Relaxed structures: MgCdS2

In MgCdS2, a fraction x of the S atoms was replaced by Te. Every composition used one cell of 12 atoms with 6 of these sites, and the atoms and the lattice relaxed.

MgCdTeS (Cm), relaxed in PBE (VASP):
{"group": "Cm", "cell": {"a": 7.608, "b": 13.125, "c": 7.096, "beta": 90.11}, "sites": [["Cd", "2a", 0.1436, 0.5, 0.9828], ["Cd", "4b", 0.1801, 0.1793, 0.0185], ["Mg", "2a", 0.4683, 0.5, 0.5274], ["Mg", "4b", 0.0138, 0.3481, 0.4773], ["S", "2a", 0.1559, 0.5, 0.6155], ["S", "4b", 0.0045, 0.3381, 0.1298], ["Te", "2a", 0.4925, 0.5, 0.1314], ["Te", "4b", 0.1714, 0.1709, 0.6182]]}
